Relaxed structures: Pb2GeTe3

In Pb2GeTe3, a fraction x of the Te atoms was replaced by Se. Every composition used one cell of 12 atoms with 6 of these sites, and the atoms and the lattice relaxed.

Pb2GeTe3 (C2/m), relaxed in PBEsol (Quantum ESPRESSO):
{"group": "C2/m", "cell": {"a": 7.659, "b": 13.366, "c": 4.406, "beta": 125.03}, "sites": [["Ge", "2a", 0, 0, 0], ["Pb", "4g", 0, 0.3286, 0], ["Te", "2d", 0, 0.5, 0.5], ["Te", "4h", 0, 0.1502, 0.5]]}

Pb2GeTe3 (C2/m), relaxed in r2SCAN (VASP):
{"group": "C2/m", "cell": {"a": 7.776, "b": 13.559, "c": 4.47, "beta": 125.03}, "sites": [["Ge", "2a", 0, 0, 0], ["Pb", "4g", 0, 0.3297, 0], ["Te", "2d", 0, 0.5, 0.5], ["Te", "4h", 0, 0.1509, 0.5]]}

Pb2GeTe3 (C2/m), relaxed in OFR2 (VASP):
{"group": "C2/m", "cell": {"a": 7.684, "b": 13.403, "c": 4.418, "beta": 125.03}, "sites": [["Ge", "2a", 0, 0, 0], ["Pb", "4g", 0, 0.3292, 0], ["Te", "2d", 0, 0.5, 0.5], ["Te", "4h", 0, 0.1508, 0.5]]}

Pb2GeTe2Se (C2/c), unstable to distortion according to a learned potential, relaxed in r2SCAN (VASP):
{"group": "C2/c", "cell": {"a": 7.589, "b": 13.37, "c": 7.62, "beta": 109.72}, "sites": [["Ge", "4d", 0.25, 0.25, 0.5], ["Pb", "8f", 0.2347, 0.4241, 0.003], ["Se", "4e", 0, 0.3941, 0.25], ["Te", "4e", 0, 0.0967, 0.25], ["Te", "4e", 0, 0.2433, 0.75]]}

Pb2GeTeSe2 (C2/m), relaxed in PBEsol (Quantum ESPRESSO):
{"group": "C2/m", "cell": {"a": 7.349, "b": 12.86, "c": 4.251, "beta": 125.14}, "sites": [["Ge", "2a", 0, 0, 0], ["Pb", "4g", 0, 0.3193, 0], ["Se", "4h", 0, 0.1466, 0.5], ["Te", "2d", 0, 0.5, 0.5]]}

Pb2GeTeSe2 (C2/m), relaxed in r2SCAN (VASP):
{"group": "C2/m", "cell": {"a": 7.465, "b": 13.025, "c": 4.314, "beta": 125.27}, "sites": [["Ge", "2a", 0, 0, 0], ["Pb", "4g", 0, 0.3205, 0], ["Se", "4h", 0, 0.1479, 0.5], ["Te", "2d", 0, 0.5, 0.5]]}

Pb2GeTeSe2 (C2/m), relaxed in OFR2 (VASP):
{"group": "C2/m", "cell": {"a": 7.383, "b": 12.886, "c": 4.267, "beta": 125.26}, "sites": [["Ge", "2a", 0, 0, 0], ["Pb", "4g", 0, 0.32, 0], ["Se", "4h", 0, 0.1475, 0.5], ["Te", "2d", 0, 0.5, 0.5]]}

Pb4Ge2TeSe5 (C2/m), unstable to distortion according to a learned potential, relaxed in r2SCAN (VASP) (doubtful: this method may have relaxed the cell to another structure than the given one):
{"group": "C2/m", "cell": {"a": 7.394, "b": 13.027, "c": 7.438, "beta": 109.62}, "sites": [["Ge", "4i", 0.2393, 0, 0.2202], ["Pb", "8j", 0.2398, 0.3265, 0.2517], ["Se", "2b", 0, 0.5, 0], ["Se", "4g", 0, 0.1426, 0], ["Se", "4h", 0, 0.3395, 0.5], ["Te", "2c", 0, 0, 0.5]]}

Pb2GeSe3 (C2/m), relaxed in PBEsol (Quantum ESPRESSO):
{"group": "C2/m", "cell": {"a": 7.251, "b": 12.63, "c": 4.164, "beta": 125.04}, "sites": [["Ge", "2a", 0, 0, 0], ["Pb", "4g", 0, 0.3299, 0], ["Se", "2d", 0, 0.5, 0.5], ["Se", "4h", 0, 0.1496, 0.5]]}

Pb2GeSe3 (C2/m), relaxed in r2SCAN (VASP):
{"group": "C2/m", "cell": {"a": 7.35, "b": 12.803, "c": 4.219, "beta": 125.02}, "sites": [["Ge", "2a", 0, 0, 0], ["Pb", "4g", 0, 0.331, 0], ["Se", "2d", 0, 0.5, 0.5], ["Se", "4h", 0, 0.1505, 0.5]]}

Pb2GeSe3 (C2/m), relaxed in OFR2 (VASP):
{"group": "C2/m", "cell": {"a": 7.275, "b": 12.667, "c": 4.178, "beta": 125.04}, "sites": [["Ge", "2a", 0, 0, 0], ["Pb", "4g", 0, 0.3304, 0], ["Se", "2d", 0, 0.5, 0.5], ["Se", "4h", 0, 0.1505, 0.5]]}
